Trigonal Lu2SnSe from first principles

This crystal was built from La2SnSe (R-3m) by replacing La by Lu.

We optimised the atoms and lattice with plane-wave PBEsol in our DFT code, keeping the symmetry. For comparison we relaxed it with the machine-learned potential PET-OMat-S.

Computing times, on virtual CPUs of a shared AMD EPYC server
Method | k-points | One run
PBEsol (our DFT code) | 10×10×10 | 44 s on 1 CPU
SCAN+rVV10 (VASP) | 10×10×10 | not given
r2SCAN (our DFT code) | 10×10×10 | 44 s on 1 CPU
HSE06 (our DFT code) | 8×8×8 | 74 s on 6 CPUs
PET-OMat-S | n/a | under 1 s on 1 CPU
One run is the wall time to compute the 4-atom cell from scratch, at fixed geometry with those k-points, plus any analysis of its bands, orbitals and charges, which differs between methods.

The plasma energy is the unscreened one, from the bands' slopes on the Fermi surface, which was sampled on a fine grid of its own, and not on the k-mesh. It is not the plasmon's energy, which is shifted by transitions between bands. Among metals that have been measured, Drude fits to optical data mostly come within 10% of such values for simple and noble metals. They are up to about 40% lower for transition metals and their compounds, and lower still for strongly correlated ones. The mean over directions is a root mean square. The resistivity is only the part that phonons cause in a perfect, ordered crystal, by the Boltzmann equation with harmonic phonons and no thermal expansion. In tests, half of 74 compounds measured 1.1 to 2 times r2SCAN's value, or 1.2 to 2.1 times PBEsol's, in part from their defects. A quarter measured more, carbides often several times as much, and a few about a third less than was computed. The mean over directions is the inverse of the mean conductivity, and is near a polycrystal's value.

Property | Method and value
Formation energy (eV/atom) | PBEsol gives −1.117, PET-OMat-S gives −1.098
Volume per atom (Å³) | PBEsol gives 24.40, PET-OMat-S gives 25.77
Resistivity from phonons at 300 K (mean over directions), in μΩ cm | PBEsol gives 53.3
Drude plasma energy (mean over directions), in eV | PBEsol gives 3.08

It has no band gap in PBEsol, and the states at the Fermi level are mainly Lu d and Sn p. It has none in HSE06 either.

At 0 K, PBEsol finds no imaginary vibration in a supercell of 256 atoms.

The crystal is trigonal (R-3m). Its primitive cell in extended XYZ format, in Å:
4
Lattice="-2.031 3.5177 0 2.031 3.5177 0 -2.031 -1.1726 -6.8294" pbc="T T T"
Se -2.031 1.173 -3.415
Sn 0 0 0
Lu 0 2.345 -1.776
Lu -2.031 3.518 -5.054